Orthorhombic Ca2Zn2S3O from first principles

Ca2Zn2S3O was built from MgZnO2 (Pmmn; itself made from MgO by substitution) by replacing Mg by Ca, then replacing 75% of the O by S in an ordered pattern.

Quantum ESPRESSO relaxed the cell in PBEsol, with GBRV 1.5 ultrasoft PBEsol pseudopotentials, cutoffs of 45 Ry for the orbitals and 360 Ry for the density, and Gaussian smearing of 0.02 eV. That geometry also served for the hybrid HSE06@PBE (GPAW) and optB88-vdW+U (VASP; U = 7.5 eV on Zn d).

Computing times, on virtual CPUs of a shared Intel Xeon server
Method | k-points | One run
PBEsol (Quantum ESPRESSO) | 8×6×4 | 3.4 min on 2 CPUs
optB88-vdW+U (VASP) | 8×6×4 | not given
r2SCAN+rVV10 (VASP) | 8×6×4 | not given
HSE06@PBE (GPAW) | 5×3×2 | not given
One run is the wall time to compute the 8-atom cell from scratch, at fixed geometry with those k-points, plus any analysis of its bands, orbitals and charges, which differs between methods.

A machine-learned potential finds that this structure, once disturbed, distorts and gains at least 171 meV per atom. The formation energy's elemental references include the S8 molecule.

The crystal is orthorhombic (Pmm2). Its primitive cell in POSCAR format:
Ca2Zn2S3O
1.0
-3.5549 0 0
0 -5.4065 0
0 0 7.2849
S O Ca Zn
3 1 2 2
Direct
0 0.5 0.1403
0 0.5 0.5809
0.5 0 0.8462
0.5 0 0.3933
0 0 0.1984
0.5 0.5 0.858
0 0 0.6131
0.5 0.5 0.37

Property | PBEsol | HSE06@PBE | optB88-vdW+U
Band gap (eV) | 1.59 | 2.69 | 1.89
Formation energy (eV/atom) | −1.447 | n/a | n/a
Volume per atom (Å³) | 17.50 | n/a | n/a
Harmonic-mean electron mass (m_e) | 0.270 | n/a | 0.285
Harmonic-mean hole mass (m_e) | 0.45 | n/a | 0.53

In PBEsol the gap is indirect; the valence edge is mainly S p.

At 0 K, the machine-learned potential MACE-MPA-0 finds it unstable, with imaginary vibration at the zone centre (down to 186i cm⁻¹).